DyLuZn17 (R3m)

This crystal was derived from Lu2Zn17 (R-3m) by replacing 50% of the Lu by Dy in an ordered pattern.

We optimised the atoms and lattice with plane-wave PBEsol, keeping the symmetry. For comparison we relaxed it with the machine-learned potential PET-OMat-S.

Computing times, on virtual CPUs of a shared Intel Xeon (Granite Rapids) server
Method | k-points | One run
PBEsol | 5×5×5 | 80 s on 16 CPUs
PET-OMat-S | n/a | under 1 s on 1 CPU
One run is the wall time to compute the 19-atom cell from scratch, at fixed geometry with those k-points, plus any analysis of its bands, orbitals and charges, which differs between methods.

The density of states is a broadened average over interpolated bands, and can be 20% or more from the value at the Fermi level itself. PBEsol: Without U the 4f levels lie too near the Fermi level. The spins were started parallel, and another order may lie lower.

Formation energy (eV/atom): PBEsol gives −0.229, PET-OMat-S gives −0.223
Spin moment per atom (μB): PBEsol gives 0.25
Volume per atom (Å³): PBEsol gives 15.09, PET-OMat-S gives 15.97
Bulk modulus (GPa): PET-OMat-S gives 79
Density of states within 0.4 eV of E_F (states/eV per atom): PBEsol gives 0.48

It has no band gap in PBEsol, and the states at the Fermi level are mainly Dy f. r2SCAN in a DFT program has no result, as its electronic state failed the program's own checks.

At 0 K, PET-OMat-S finds no imaginary vibration at the zone centre.

data_DyLuZn17
_symmetry_space_group_name_H-M 'R3m'
_symmetry_Int_Tables_number 160
_cell_length_a 8.777
_cell_length_b 8.777
_cell_length_c 12.891
_cell_angle_alpha 90
_cell_angle_beta 90
_cell_angle_gamma 120
loop_
_atom_site_label
_atom_site_fract_x
_atom_site_fract_y
_atom_site_fract_z
Zn1 0.1697 0.3393 0.181
Zn2 0 0 0.1011
Zn3 0 0 0.9013
Zn4 0.3353 0.1677 0.1661
Zn5 0.3682 0.0358 0.3332
Zn6 0.011 0.5055 0.1525
Dy1 0 0 0.6639
Lu1 0 0 0.3351